Relaxed structures: Ta3NbV2C6

In Ta3NbV2C6, one V atom in 8 (site 2 of 2) was replaced by Mn or W. All runs used one cell of 48 atoms, in which the atoms and the lattice relaxed.

Ta3NbV2C6 (P3m1), relaxed in PBEsol:
{"group": "P3m1", "cell": {"a": 3.084, "c": 14.945}, "sites": [["C", "1a", 0, 0, 0.2541], ["C", "1a", 0, 0, 0.7519], ["C", "1b", "1/3", "2/3", 0.4267], ["C", "1b", "1/3", "2/3", 0.9056], ["C", "1c", "2/3", "1/3", 0.0803], ["C", "1c", "2/3", "1/3", 0.5812], ["Nb", "1a", 0, 0, 0.9919], ["Ta", "1b", "1/3", "2/3", 0.1666], ["Ta", "1b", "1/3", "2/3", 0.6664], ["Ta", "1c", "2/3", "1/3", 0.3417], ["V", "1a", 0, 0, 0.5028], ["V", "1c", "2/3", "1/3", 0.8308]]}

Ta3NbV2C6 (P3m1), relaxed in r2SCAN+rVV10:
{"group": "P3m1", "cell": {"a": 3.097, "c": 15.016}, "sites": [["C", "1a", 0, 0, 0.2487], ["C", "1a", 0, 0, 0.7459], ["C", "1b", "1/3", "2/3", 0.094], ["C", "1b", "1/3", "2/3", 0.5741], ["C", "1c", "2/3", "1/3", 0.4184], ["C", "1c", "2/3", "1/3", 0.9191], ["Nb", "1a", 0, 0, 0.008], ["Ta", "1b", "1/3", "2/3", 0.3338], ["Ta", "1b", "1/3", "2/3", 0.8332], ["Ta", "1c", "2/3", "1/3", 0.6583], ["V", "1a", 0, 0, 0.4974], ["V", "1c", "2/3", "1/3", 0.169]]}

Ta3NbV2C6 (P3m1), relaxed in HSE06:
{"group": "P3m1", "cell": {"a": 3.086, "c": 14.956}, "sites": [["C", "1a", 0, 0, 0.248], ["C", "1a", 0, 0, 0.7458], ["C", "1b", "1/3", "2/3", 0.0946], ["C", "1b", "1/3", "2/3", 0.5731], ["C", "1c", "2/3", "1/3", 0.4188], ["C", "1c", "2/3", "1/3", 0.92], ["Nb", "1a", 0, 0, 0.0087], ["Ta", "1b", "1/3", "2/3", 0.3337], ["Ta", "1b", "1/3", "2/3", 0.8335], ["Ta", "1c", "2/3", "1/3", 0.6578], ["V", "1a", 0, 0, 0.4971], ["V", "1c", "2/3", "1/3", 0.1689]]}

Ta3NbV2C6 (P3m1), relaxed in HSEsol:
{"group": "P3m1", "cell": {"a": 3.07, "c": 14.877}, "sites": [["C", "1a", 0, 0, 0.2543], ["C", "1a", 0, 0, 0.7522], ["C", "1b", "1/3", "2/3", 0.4273], ["C", "1b", "1/3", "2/3", 0.9051], ["C", "1c", "2/3", "1/3", 0.0799], ["C", "1c", "2/3", "1/3", 0.581], ["Nb", "1a", 0, 0, 0.9912], ["Ta", "1b", "1/3", "2/3", 0.1665], ["Ta", "1b", "1/3", "2/3", 0.6663], ["Ta", "1c", "2/3", "1/3", 0.3423], ["V", "1a", 0, 0, 0.503], ["V", "1c", "2/3", "1/3", 0.8309]]}

Mn substituting for V (site 2 of 2) in Ta3NbV2C6 (P3m1), 1 in 8, spin-polarized, relaxed in r2SCAN (doubtful):
{"group": "P3m1", "cell": {"a": 6.222, "c": 15.013}, "sites": [["C", "1a", 0, 0, 0.0814], ["C", "1a", 0, 0, 0.5818], ["C", "1b", "1/3", "2/3", 0.4257], ["C", "1b", "1/3", "2/3", 0.9064], ["C", "1c", "2/3", "1/3", 0.2536], ["C", "1c", "2/3", "1/3", 0.7513], ["C", "3d", 0.0011, 0.5006, 0.5822], ["C", "3d", 0.1662, 0.3323, 0.7514], ["C", "3d", 0.167, 0.3341, 0.2539], ["C", "3d", 0.3311, 0.1655, 0.9059], ["C", "3d", 0.3325, 0.1662, 0.4249], ["C", "3d", 0.5002, 0.0004, 0.0808], ["Mn", "1a", 0, 0, 0.83], ["Nb", "1c", "2/3", "1/3", 0.9949], ["Nb", "3d", 0.1662, 0.3325, 0.9922], ["Ta", "1a", 0, 0, 0.3412], ["Ta", "1b", "1/3", "2/3", 0.1648], ["Ta", "1b", "1/3", "2/3", 0.6647], ["Ta", "3d", 0.333, 0.1665, 0.6666], ["Ta", "3d", 0.3338, 0.1669, 0.1666], ["Ta", "3d", 0.5008, 0.0016, 0.3419], ["V", "1c", "2/3", "1/3", 0.504], ["V", "3d", 0.1632, 0.3265, 0.5024], ["V", "3d", 0.5013, 0.0026, 0.8313]]}

Mn substituting for V (site 2 of 2) in Ta3NbV2C6 (P3m1), 1 in 8, spin-polarized, relaxed in PBEsol:
{"group": "P3m1", "cell": {"a": 6.174, "c": 14.893}, "sites": [["C", "1a", 0, 0, 0.0802], ["C", "1a", 0, 0, 0.583], ["C", "1b", "1/3", "2/3", 0.4277], ["C", "1b", "1/3", "2/3", 0.905], ["C", "1c", "2/3", "1/3", 0.2535], ["C", "1c", "2/3", "1/3", 0.7516], ["C", "3d", 0.0007, 0.5003, 0.5816], ["C", "3d", 0.0009, 0.5004, 0.0795], ["C", "3d", 0.1662, 0.3324, 0.7535], ["C", "3d", 0.1673, 0.3345, 0.254], ["C", "3d", 0.3313, 0.1656, 0.9039], ["C", "3d", 0.3331, 0.1665, 0.4267], ["Mn", "1a", 0, 0, 0.8279], ["Nb", "1c", "2/3", "1/3", 0.9942], ["Nb", "3d", 0.1653, 0.3307, 0.9904], ["Ta", "1a", 0, 0, 0.3408], ["Ta", "1b", "1/3", "2/3", 0.1649], ["Ta", "1b", "1/3", "2/3", 0.6659], ["Ta", "3d", 0.3323, 0.1662, 0.6676], ["Ta", "3d", 0.3333, 0.1666, 0.1663], ["Ta", "3d", 0.5008, 0.0015, 0.3423], ["V", "1c", "2/3", "1/3", 0.5045], ["V", "3d", 0.1605, 0.321, 0.5028], ["V", "3d", 0.5044, 0.0089, 0.8317]]}

Mn substituting for V (site 2 of 2) in Ta3NbV2C6 (P3m1), 1 in 8, spin-polarized, relaxed in r2SCAN+rVV10 (doubtful):
{"group": "P3m1", "cell": {"a": 6.21, "c": 14.984}, "sites": [["C", "1a", 0, 0, 0.0813], ["C", "1a", 0, 0, 0.5815], ["C", "1b", "1/3", "2/3", 0.4259], ["C", "1b", "1/3", "2/3", 0.9061], ["C", "1c", "2/3", "1/3", 0.2537], ["C", "1c", "2/3", "1/3", 0.7514], ["C", "3d", 0.0014, 0.5007, 0.5822], ["C", "3d", 0.1659, 0.3319, 0.7516], ["C", "3d", 0.1669, 0.3339, 0.2539], ["C", "3d", 0.331, 0.1655, 0.9055], ["C", "3d", 0.3327, 0.1664, 0.4252], ["C", "3d", 0.5002, 0.0004, 0.0807], ["Mn", "1a", 0, 0, 0.8298], ["Nb", "1c", "2/3", "1/3", 0.9948], ["Nb", "3d", 0.1662, 0.3323, 0.992], ["Ta", "1a", 0, 0, 0.3417], ["Ta", "1b", "1/3", "2/3", 0.1648], ["Ta", "1b", "1/3", "2/3", 0.6656], ["Ta", "3d", 0.3333, 0.1666, 0.6665], ["Ta", "3d", 0.3335, 0.1667, 0.1667], ["Ta", "3d", 0.5005, 0.001, 0.3417], ["V", "1c", "2/3", "1/3", 0.5036], ["V", "3d", 0.1653, 0.3306, 0.5027], ["V", "3d", 0.5018, 0.0037, 0.8314]]}

W substituting for V (site 2 of 2) in Ta3NbV2C6 (P3m1), 1 in 8, relaxed in r2SCAN:
{"group": "P3m1", "cell": {"a": 6.216, "c": 15.078}, "sites": [["C", "1a", 0, 0, 0.0813], ["C", "1a", 0, 0, 0.5801], ["C", "1b", "1/3", "2/3", 0.4245], ["C", "1b", "1/3", "2/3", 0.9071], ["C", "1c", "2/3", "1/3", 0.2548], ["C", "1c", "2/3", "1/3", 0.751], ["C", "3d", 0.0002, 0.5001, 0.581], ["C", "3d", 0.1659, 0.3318, 0.2543], ["C", "3d", 0.1676, 0.3351, 0.7495], ["C", "3d", 0.3341, 0.1671, 0.4256], ["C", "3d", 0.3361, 0.168, 0.9074], ["C", "3d", 0.5006, 0.0012, 0.0822], ["Nb", "1c", "2/3", "1/3", 0.9907], ["Nb", "3d", 0.1698, 0.3396, 0.9946], ["Ta", "1a", 0, 0, 0.344], ["Ta", "1b", "1/3", "2/3", 0.1675], ["Ta", "1b", "1/3", "2/3", 0.6665], ["Ta", "3d", 0.0024, 0.5012, 0.3414], ["Ta", "3d", 0.3336, 0.1668, 0.1671], ["Ta", "3d", 0.3356, 0.1678, 0.6637], ["V", "1c", "2/3", "1/3", 0.4999], ["V", "3d", 0.0124, 0.5062, 0.8307], ["V", "3d", 0.1737, 0.3474, 0.5027], ["W", "1a", 0, 0, 0.8319]]}

W substituting for V (site 2 of 2) in Ta3NbV2C6 (P3m1), 1 in 8, relaxed in PBEsol:
{"group": "P3m1", "cell": {"a": 6.179, "c": 14.984}, "sites": [["C", "1a", 0, 0, 0.0807], ["C", "1a", 0, 0, 0.5792], ["C", "1b", "1/3", "2/3", 0.4253], ["C", "1b", "1/3", "2/3", 0.9068], ["C", "1c", "2/3", "1/3", 0.2549], ["C", "1c", "2/3", "1/3", 0.7521], ["C", "3d", 0.166, 0.332, 0.2544], ["C", "3d", 0.1679, 0.3358, 0.7499], ["C", "3d", 0.3337, 0.1669, 0.4266], ["C", "3d", 0.3373, 0.1686, 0.9071], ["C", "3d", 0.5002, 0.0003, 0.5805], ["C", "3d", 0.5004, 0.0009, 0.0817], ["Nb", "1c", "2/3", "1/3", 0.9918], ["Nb", "3d", 0.1693, 0.3385, 0.9942], ["Ta", "1a", 0, 0, 0.3435], ["Ta", "1b", "1/3", "2/3", 0.1673], ["Ta", "1b", "1/3", "2/3", 0.6659], ["Ta", "3d", 0.0019, 0.5009, 0.3415], ["Ta", "3d", 0.3336, 0.1668, 0.1671], ["Ta", "3d", 0.3353, 0.1677, 0.664], ["V", "1c", "2/3", "1/3", 0.5008], ["V", "3d", 0.011, 0.5055, 0.8306], ["V", "3d", 0.1729, 0.3457, 0.5027], ["W", "1a", 0, 0, 0.8313]]}

W substituting for V (site 2 of 2) in Ta3NbV2C6 (P3m1), 1 in 8, relaxed in r2SCAN+rVV10:
{"group": "P3m1", "cell": {"a": 6.206, "c": 15.053}, "sites": [["C", "1a", 0, 0, 0.0813], ["C", "1a", 0, 0, 0.5799], ["C", "1b", "1/3", "2/3", 0.4246], ["C", "1b", "1/3", "2/3", 0.907], ["C", "1c", "2/3", "1/3", 0.2549], ["C", "1c", "2/3", "1/3", 0.7512], ["C", "3d", 0, 0.5, 0.5809], ["C", "3d", 0.1659, 0.3318, 0.2543], ["C", "3d", 0.1676, 0.3353, 0.7496], ["C", "3d", 0.334, 0.167, 0.4257], ["C", "3d", 0.3363, 0.1682, 0.9073], ["C", "3d", 0.5006, 0.0012, 0.0822], ["Nb", "1c", "2/3", "1/3", 0.991], ["Nb", "3d", 0.1697, 0.3393, 0.9945], ["Ta", "1a", 0, 0, 0.3438], ["Ta", "1b", "1/3", "2/3", 0.1676], ["Ta", "1b", "1/3", "2/3", 0.6663], ["Ta", "3d", 0.0022, 0.5011, 0.3414], ["Ta", "3d", 0.3337, 0.1668, 0.1671], ["Ta", "3d", 0.3355, 0.1677, 0.6638], ["V", "1c", "2/3", "1/3", 0.5002], ["V", "3d", 0.0119, 0.5059, 0.8306], ["V", "3d", 0.1734, 0.3469, 0.5027], ["W", "1a", 0, 0, 0.8318]]}

W substituting for V (site 2 of 2) in Ta3NbV2C6 (P3m1), 1 in 8, relaxed in HSE06:
{"group": "P3m1", "cell": {"a": 6.188, "c": 14.994}, "sites": [["C", "1a", 0, 0, 0.0803], ["C", "1a", 0, 0, 0.5792], ["C", "1b", "1/3", "2/3", 0.4246], ["C", "1b", "1/3", "2/3", 0.9071], ["C", "1c", "2/3", "1/3", 0.2551], ["C", "1c", "2/3", "1/3", 0.7518], ["C", "3d", 0.0004, 0.5002, 0.5807], ["C", "3d", 0.1657, 0.3313, 0.2544], ["C", "3d", 0.1678, 0.3356, 0.7499], ["C", "3d", 0.3345, 0.1672, 0.4268], ["C", "3d", 0.3371, 0.1686, 0.907], ["C", "3d", 0.5008, 0.0015, 0.0814], ["Nb", "1c", "2/3", "1/3", 0.9903], ["Nb", "3d", 0.1702, 0.3403, 0.9936], ["Ta", "1a", 0, 0, 0.3453], ["Ta", "1b", "1/3", "2/3", 0.167], ["Ta", "1b", "1/3", "2/3", 0.6666], ["Ta", "3d", 0.0031, 0.5016, 0.3417], ["Ta", "3d", 0.3335, 0.1668, 0.167], ["Ta", "3d", 0.3355, 0.1677, 0.6635], ["V", "1c", "2/3", "1/3", 0.5], ["V", "3d", 0.0165, 0.5082, 0.831], ["V", "3d", 0.1768, 0.3536, 0.5031], ["W", "1a", 0, 0, 0.832]]}

W substituting for V (site 2 of 2) in Ta3NbV2C6 (P3m1), 1 in 8, relaxed in HSEsol:
{"group": "P3m1", "cell": {"a": 6.154, "c": 14.912}, "sites": [["C", "1a", 0, 0, 0.0802], ["C", "1a", 0, 0, 0.5789], ["C", "1b", "1/3", "2/3", 0.4251], ["C", "1b", "1/3", "2/3", 0.9067], ["C", "1c", "2/3", "1/3", 0.2552], ["C", "1c", "2/3", "1/3", 0.7522], ["C", "3d", 0.0001, 0.5001, 0.5805], ["C", "3d", 0.1657, 0.3314, 0.2545], ["C", "3d", 0.1681, 0.3361, 0.7499], ["C", "3d", 0.3344, 0.1672, 0.4272], ["C", "3d", 0.3376, 0.1688, 0.9067], ["C", "3d", 0.5007, 0.0015, 0.0814], ["Nb", "1c", "2/3", "1/3", 0.9905], ["Nb", "3d", 0.1701, 0.3403, 0.9934], ["Ta", "1a", 0, 0, 0.3452], ["Ta", "1b", "1/3", "2/3", 0.1671], ["Ta", "1b", "1/3", "2/3", 0.6662], ["Ta", "3d", 0.0031, 0.5015, 0.3418], ["Ta", "3d", 0.3334, 0.1667, 0.1671], ["Ta", "3d", 0.3354, 0.1677, 0.6636], ["V", "1c", "2/3", "1/3", 0.5003], ["V", "3d", 0.0164, 0.5082, 0.8309], ["V", "3d", 0.1761, 0.3523, 0.5031], ["W", "1a", 0, 0, 0.8319]]}
